Relaxed structures: YCo9Si2

In YCo9Si2, one Co atom in 18 (12-fold site) was replaced by Mn, Ni or Pt. All runs used one cell of 24 atoms, in which the atoms and the lattice relaxed.

YCo9Si2 (I41/amd), spin-polarized, relaxed in PBEsol:
{"group": "I4_1/amd", "origin": 2, "cell": {"a": 9.521, "c": 6.189}, "sites": [["Co", "4b", 0, 0.25, 0.375], ["Co", "32i", 0.1237, 0.0441, 0.1832], ["Si", "8d", 0, 0, 0.5], ["Y", "4a", 0, 0.25, 0.875]]}

Mn substituting for Co (12-fold site) in YCo9Si2 (I41/amd), 1 in 18, spin-polarized, relaxed in PBEsol:
{"group": "I-4m2", "cell": {"a": 9.547, "c": 6.203}, "sites": [["Co", "2c", 0, 0.5, 0.25], ["Co", "16j", 0.1234, 0.2926, 0.0576], ["Co", "16j", 0.1244, 0.2045, 0.6901], ["Mn", "2b", 0, 0, 0.5], ["Si", "8i", 0, 0.2567, 0.3755], ["Y", "2a", 0, 0, 0], ["Y", "2d", 0, 0.5, 0.75]]}

Ni substituting for Co (12-fold site) in YCo9Si2 (I41/amd), 1 in 18, spin-polarized, relaxed in PBEsol:
{"group": "I-4m2", "cell": {"a": 9.522, "c": 6.19}, "sites": [["Co", "2c", 0, 0.5, 0.25], ["Co", "16j", 0.1238, 0.2938, 0.059], ["Co", "16j", 0.1238, 0.2068, 0.6912], ["Ni", "2b", 0, 0, 0.5], ["Si", "8i", 0, 0.25, 0.3748], ["Y", "2a", 0, 0, 0], ["Y", "2d", 0, 0.5, 0.75]]}

Pt substituting for Co (12-fold site) in YCo9Si2 (I41/amd), 1 in 18, spin-polarized, relaxed in PBEsol:
{"group": "I-4m2", "cell": {"a": 9.599, "c": 6.201}, "sites": [["Co", "2c", 0, 0.5, 0.25], ["Co", "16j", 0.1236, 0.2929, 0.0592], ["Co", "16j", 0.1251, 0.2092, 0.6924], ["Pt", "2b", 0, 0, 0.5], ["Si", "8i", 0, 0.2572, 0.3757], ["Y", "2a", 0, 0, 0], ["Y", "2d", 0, 0.5, 0.75]]}
